Relaxed structures: ScBiAl2O6

A uniaxial stress strained ScBiAl2O6 along [0001]. Positive strain is tensile. The atoms and the rest of the lattice relaxed, so that the only stress is the imposed one.

ScBiAl2O6 (R3), -1.6% uniaxial strain along [0001], relaxed in PBE (VASP):
{"group": "R3", "cell": {"a": 5.286, "c": 13.155}, "sites": [["Al", "3a", 0, 0, 0.278], ["Al", "3a", 0, 0, 0.7807], ["Bi", "3a", 0, 0, 0.0139], ["O", "9b", 0.007, 0.6077, 0.538], ["O", "9b", 0.0143, 0.4442, 0.0414], ["Sc", "3a", 0, 0, 0.4963]]}

ScBiAl2O6 (R3), -0.8% uniaxial strain along [0001], relaxed in PBE (VASP):
{"group": "R3", "cell": {"a": 5.279, "c": 13.262}, "sites": [["Al", "3a", 0, 0, 0.278], ["Al", "3a", 0, 0, 0.7808], ["Bi", "3a", 0, 0, 0.0127], ["O", "9b", 0.0072, 0.6083, 0.5384], ["O", "9b", 0.0143, 0.4447, 0.0417], ["Sc", "3a", 0, 0, 0.4953]]}

ScBiAl2O6 (R3), +0.8% uniaxial strain along [0001], relaxed in PBE (VASP):
{"group": "R3", "cell": {"a": 5.267, "c": 13.475}, "sites": [["Al", "3a", 0, 0, 0.2191], ["Al", "3a", 0, 0, 0.7218], ["Bi", "3a", 0, 0, 0.9898], ["O", "9b", 0.0647, 0.7239, 0.7942], ["O", "9b", 0.1122, 0.3474, 0.291], ["Sc", "3a", 0, 0, 0.5066]]}

ScBiAl2O6 (R3), +1.6% uniaxial strain along [0001], relaxed in PBE (VASP):
{"group": "R3", "cell": {"a": 5.261, "c": 13.582}, "sites": [["Al", "3a", 0, 0, 0.2782], ["Al", "3a", 0, 0, 0.781], ["Bi", "3a", 0, 0, 0.0091], ["O", "9b", 0.0075, 0.61, 0.5394], ["O", "9b", 0.014, 0.4459, 0.0426], ["Sc", "3a", 0, 0, 0.4926]]}

ScBiAl2O6 (R3), +1.6% uniaxial strain along [0001], relaxed in PBEsol (Quantum ESPRESSO):
{"group": "R3", "cell": {"a": 5.204, "c": 13.373}, "sites": [["Al", "3a", 0, 0, 0.2783], ["Al", "3a", 0, 0, 0.7817], ["Bi", "3a", 0, 0, 0.0115], ["O", "9b", 0.0075, 0.6096, 0.5386], ["O", "9b", 0.0144, 0.4476, 0.0421], ["Sc", "3a", 0, 0, 0.4935]]}

ScBiAl2O6 (R3), +1.6% uniaxial strain along [0001], other dimensions held, relaxed in PBE (VASP):
{"group": "R3", "cell": {"a": 5.273, "c": 13.582}, "sites": [["Al", "3a", 0, 0, 0.2782], ["Al", "3a", 0, 0, 0.7808], ["Bi", "3a", 0, 0, 0.0089], ["O", "9b", 0.0076, 0.6102, 0.5395], ["O", "9b", 0.0142, 0.4455, 0.0427], ["Sc", "3a", 0, 0, 0.4925]]}
